Relaxed structures: BiMnO3

Biaxial strain was applied to BiMnO3 in the (11-20) plane. Positive strain is tensile. Indices refer to the conventional cell of the ordered crystal (R3m). The atoms and the rest of the lattice relaxed, so that the only stress is the imposed one.

BiMnO3 (R3m), -1% biaxial strain in the (11-20) plane, spin-polarized, relaxed in PBE (VASP):
{"group": "Cm", "cell": {"a": 5.701, "b": 5.65, "c": 3.979, "beta": 92.1}, "sites": [["Bi", "2a", 0.0212, 0.5, 0.4773], ["Mn", "2a", 0.4463, 0.5, 0.0558], ["O", "2a", 0.4134, 0.5, 0.5655], ["O", "4b", 0.1731, 0.2621, 0.0872]]}

BiMnO3 (R3m), -2% biaxial strain in the (11-20) plane, spin-polarized, relaxed in PBE (VASP):
{"group": "Cm", "cell": {"a": 5.644, "b": 5.693, "c": 3.939, "beta": 92.1}, "sites": [["Bi", "2a", 0.0181, 0.5, 0.4794], ["Mn", "2a", 0.4477, 0.5, 0.0565], ["O", "2a", 0.4151, 0.5, 0.565], ["O", "4b", 0.1731, 0.2633, 0.086]]}

BiMnO3 (R3m), -3% biaxial strain in the (11-20) plane, spin-polarized, relaxed in PBE (VASP):
{"group": "Cm", "cell": {"a": 5.586, "b": 5.739, "c": 3.899, "beta": 92.1}, "sites": [["Bi", "2a", 0.0151, 0.5, 0.482], ["Mn", "2a", 0.4494, 0.5, 0.0573], ["O", "2a", 0.4169, 0.5, 0.5645], ["O", "4b", 0.1729, 0.2647, 0.0845]]}

BiMnO3 (R3m), -3% biaxial strain in the (11-20) plane, other dimensions held, spin-polarized, relaxed in PBE (VASP):
{"group": "Cm", "cell": {"a": 5.586, "b": 5.61, "c": 3.899, "beta": 92.1}, "sites": [["Bi", "2a", 0.0128, 0.5, 0.4854], ["Mn", "2a", 0.4475, 0.5, 0.0562], ["O", "2a", 0.4169, 0.5, 0.5636], ["O", "4b", 0.175, 0.2627, 0.0838]]}
